Crystal record: SrCu2 (I41/amd)

SrCu2 was built from SrZn2 (I41/amd) by replacing Zn by Cu.

Our DFT code relaxed the cell in r2SCAN, with our DFT code's soft PAW datasets, plane waves to 500 eV, Gaussian smearing of 0.1 eV. A copy was also relaxed with the hybrid HSE06 (our DFT code).

Computing times, on virtual CPUs of a shared Intel Xeon server
Method | k-points | One run
r2SCAN (our DFT code) | 9×9×9 | 2.2 min on 1 CPU
MS1 (VASP) | 9×9×9 | not given
r2SCAN+SOC (our DFT code) | 9×9×9 | 2.1 min on 2 CPUs
HSE06 (our DFT code) | 7×7×7 | 86 s on 6 CPUs
One run is the wall time to compute the 6-atom cell from scratch, at fixed geometry with those k-points, plus any analysis of its bands, orbitals and charges, which differs between methods.

The plasma energy is the unscreened one, from the bands' slopes on the Fermi surface, which was sampled on a fine grid of its own, and not on the k-mesh. It is not the plasmon's energy, which is shifted by transitions between bands. Among metals that have been measured, Drude fits to optical data mostly come within 10% of such values for simple and noble metals. They are up to about 40% lower for transition metals and their compounds, and lower still for strongly correlated ones. The mean over directions is a root mean square. The resistivity is only the part that phonons cause in a perfect, ordered crystal, by the Boltzmann equation with harmonic phonons and no thermal expansion. In tests, half of 74 compounds measured 1.1 to 2 times r2SCAN's value, or 1.2 to 2.1 times PBEsol's, in part from their defects. A quarter measured more, carbides often several times as much, and a few about a third less than was computed. The mean over directions is the inverse of the mean conductivity, and is near a polycrystal's value. HSE06 tends to make a metal's bands too wide and its moments too large, so a GGA is often nearer to measurement.

Property | r2SCAN | HSE06
Formation energy (eV/atom) | −0.033 | −0.055
Volume per atom (Å³) | 22.00 | 23.13
Resistivity from phonons at 300 K (mean over directions), in μΩ cm | 13.1 | n/a
Drude plasma energy (mean over directions), in eV | 4.40 | n/a

It has no band gap in r2SCAN. It has none in HSE06 either.

At 0 K, r2SCAN finds no imaginary vibration in a supercell of 162 atoms.

The crystal is tetragonal (I41/amd). Its primitive cell in fractional coordinates:
a, b, c = 4.25, 4.25, 7.902 Å; α, β, γ = 105.6°, 74.4°, 90°
Cu 0.9169 0.0831 0.1662
Cu 0.8331 0.6669 0.3338
Cu 0.6669 0.8331 0.6662
Cu 0.0831 0.9169 0.8338
Sr 0.25 0.25 0.5
Sr 0.5 0.5 0